Crystal record: La5CoGe3 (P63/mcm)

The starting structure is Materials Project mp-1211797.

Method
VASP relaxed the atoms and the lattice in PBE, with PBE PAW potentials (Co, Ge_d, La), a 520 eV cutoff, Gaussian smearing of 0.1 eV and 4×4×4 k-points along the computed cell's own vectors. The spins are collinear and spin–orbit coupling is left out, so no moment has an orbital part. An atom's moment is the part within a sphere round it, so the atoms' moments needn't add up to the cell's.

Computing times, on virtual CPUs of a shared Intel Xeon server
Method | k-points | Work | Runs | Total CPU time
PBE (VASP) | 4×4×4 | 1 cell of 18 atoms, relaxed | 4 | 5.9 h
A total includes any relaxation, mostly from another method's geometry, and further runs for band edges, spin states, other properties or references, whose cells and meshes can differ.

A machine-learned potential finds that the relaxed structure, once disturbed, distorts and gains about 50 meV per atom or more. The PBE formation energy is against the pure elements, each relaxed by the same method, and has no fitted corrections. In a test on known compounds, such values lay typically 0.05 eV per atom from measured enthalpies, and over 0.18 in one case of ten. It doesn't show whether the crystal is stable against other compounds.

Structure
The crystal is hexagonal, P63/mcm (No. 193), with a = 9.035 Å, c = 7.176 Å. These and the sites are of the conventional cell, and the computed one has 18 atoms.

Element | Site | Position | Spin moment in PBE (μB)
Co | 2b | 0, 0, 0 | 0.00
Ge | 6g | 0, 0.5911, 1/4 | 0.00
La | 6g | 0, 0.2382, 1/4 | 0.00
La | 4d | 1/3, 2/3, 0 | 0.00

Results
Net spin moment of the 18-atom cell: PBE gives 0.00 μB
Formation energy: PBE gives −0.584 eV/atom
Volume: PBE gives 28.18 Å³ per atom

In PBE the state given has no atom with a moment of 0.1 μB or more, and no gap or one of under 0.1 eV. Its spins started with sizes of 2.5 μB on Co. The crystal was first relaxed from a start with parallel spins, and one other pattern of signs was then tried at that geometry. That ended with much the same moments as the first. An order that wasn't tried may lie lower. The relaxation kept the symmetry of the atoms and their starting spins. Any distortions of under 0.02 Å were then averaged out.